Relaxed structures: MnN4H8Cl2

In MnN4H8Cl2, one N atom in 12 was replaced by C, O or S. All runs used one cell of 45 atoms, in which the atoms and the lattice relaxed.

MnN4H8Cl2 (C2/m), spin-polarized, relaxed in r2SCAN+rVV10:
{"group": "C2/m", "cell": {"a": 8.927, "b": 7.959, "c": 4.25, "beta": 107.18}, "sites": [["Cl", "4i", 0.2104, 0.5, 0.9736], ["H", "8j", 0.0531, 0.3152, 0.2994], ["H", "8j", 0.1607, 0.175, 0.5547], ["Mn", "2a", 0, 0, 0], ["N", "8j", 0.0518, 0.1982, 0.398]]}

C substituting for N in MnN4H8Cl2 (C2/m), 1 in 12, spin-polarized, relaxed in PBEsol:
45
Lattice="5.5429 4.084 -4.0441 5.5201 -3.9473 -3.9339 -7.7976 0.0353 -4.1001" pbc="T T T"
H 1.334 -1.121 -10.157
H 1.251 1.275 -10.137
N 2.152 -1.359 -9.566
N 2.03 1.591 -9.524
Cl -0.319 0.012 -8.084
Cl 4.728 0.137 -8.098
Mn -2.283 -3.887 -8.014
Mn 2.208 0.14 -8.016
Cl 8.5 0.119 -7.915
H 2.354 2.521 -7.102
H 2.705 -2.189 -6.954
H -2.144 1.609 -6.928
H 6.688 1.622 -6.94
H -2.379 -1.397 -6.748
H 6.838 -1.419 -6.744
C 2.235 1.556 -6.576
N 2.375 -1.302 -6.515
N -2.242 2.556 -6.521
N -2.375 -2.351 -6.347
H 0.402 -1.435 -6.334
H 0.235 1.39 -6.22
H 4.6 2.816 -6.24
H 4.704 -2.549 -6.108
H 3.15 1.33 -6.007
H 3.117 -0.965 -5.868
H -1.414 2.749 -5.931
H -1.545 -2.458 -5.741
N 1.213 -1.521 -5.698
N 1.091 1.548 -5.667
N 5.417 2.576 -5.653
N 5.512 -2.343 -5.498
H 1.236 -2.485 -5.325
H 5.246 1.637 -5.256
H -3.534 1.648 -5.226
H 0.985 2.476 -5.222
H -3.783 -1.581 -5.061
H 5.376 -1.41 -5.07
Cl -5.3 0.048 -4.11
Mn 1.067 0.065 -4.067
Cl -1.459 0.188 -4.084
Cl 3.663 -0.032 -3.869
N 1.015 -1.525 -2.478
N 1.139 1.587 -2.423
H 1.835 -1.319 -1.884
H 1.938 1.324 -1.821

C substituting for N in MnN4H8Cl2 (C2/m), 1 in 12, spin-polarized, relaxed in r2SCAN:
45
Lattice="5.6796 4.0862 -4.1483 5.6661 -3.9941 -4.0669 -7.8543 0.031 -4.0241" pbc="T T T"
H 1.508 -1.196 -10.283
H 1.477 1.341 -10.277
N 2.315 -1.409 -9.695
N 2.26 1.599 -9.672
Cl -0.173 0.039 -8.248
Cl 8.771 0.103 -8.225
Mn -2.201 -3.943 -8.078
Mn 2.344 0.108 -8.116
Cl 4.872 0.068 -8.136
H 2.482 2.478 -7.207
H 6.869 1.607 -7.057
H 2.705 -2.284 -7.012
H 6.971 -1.457 -6.92
H -2.155 1.604 -6.921
H -2.26 -1.45 -6.797
C 2.374 1.544 -6.655
N 2.44 -1.39 -6.586
N -2.217 2.542 -6.524
N -2.275 -2.391 -6.4
H 0.477 -1.499 -6.377
H 4.805 2.749 -6.366
H 4.874 -2.559 -6.278
H 0.379 1.48 -6.291
H 3.278 1.32 -6.096
H 3.193 -1.105 -5.955
H -1.398 2.69 -5.934
H -1.461 -2.493 -5.795
N 5.61 2.546 -5.774
N 5.669 -2.379 -5.668
N 1.276 -1.561 -5.747
N 1.232 1.557 -5.741
H 1.297 -2.505 -5.36
H 5.467 1.615 -5.381
H 5.554 -1.452 -5.256
H 1.194 2.472 -5.286
H -3.502 1.656 -5.227
H -3.627 -1.571 -5.119
Cl -1.395 0.133 -4.2
Mn 1.143 0.051 -4.121
Cl -5.35 0.062 -3.976
Cl 3.732 -0.046 -3.865
N 1.078 -1.551 -2.501
N 1.158 1.605 -2.466
H 1.884 -1.37 -1.904
H 1.949 1.387 -1.861

C substituting for N in MnN4H8Cl2 (C2/m), 1 in 12, spin-polarized, relaxed in r2SCAN+rVV10:
45
Lattice="5.6438 4.0031 -4.1289 5.6373 -3.9407 -4.0656 -7.7561 0.0288 -3.9404" pbc="T T T"
H 1.533 -1.204 -10.221
H 1.52 1.329 -10.205
N 2.329 -1.425 -9.619
N 2.301 1.57 -9.589
Cl -0.164 0.035 -8.187
Cl 8.715 0.081 -8.219
Cl 4.895 0.036 -8.061
Mn -2.121 -3.895 -7.992
Mn 2.359 0.083 -8.05
H 2.541 2.448 -7.139
H 2.69 -2.308 -6.957
H 6.85 1.528 -7.016
H 6.938 -1.412 -6.906
H -2.114 1.524 -6.835
H -2.151 -1.411 -6.716
C 2.402 1.513 -6.593
N 2.438 -1.408 -6.532
N -2.166 2.463 -6.435
H 4.847 -2.517 -6.265
N -2.186 -2.355 -6.323
H 0.475 -1.507 -6.336
H 0.402 1.505 -6.262
H 4.782 2.661 -6.33
H 3.29 1.265 -6.018
H 3.192 -1.134 -5.895
H -1.353 2.593 -5.831
H -1.382 -2.473 -5.706
N 5.641 -2.337 -5.652
N 1.268 -1.562 -5.699
N 1.247 1.554 -5.697
N 5.588 2.463 -5.737
H 1.286 -2.503 -5.299
H 5.449 1.531 -5.341
H 5.525 -1.41 -5.239
H -3.472 1.587 -5.153
H 1.229 2.467 -5.237
H -3.535 -1.513 -5.054
Cl -1.39 0.119 -4.171
Mn 1.14 0.048 -4.092
Cl -5.241 0.06 -3.889
Cl 3.73 -0.057 -3.828
N 1.094 -1.546 -2.479
N 1.16 1.595 -2.449
H 1.898 -1.366 -1.879
H 1.95 1.382 -1.841
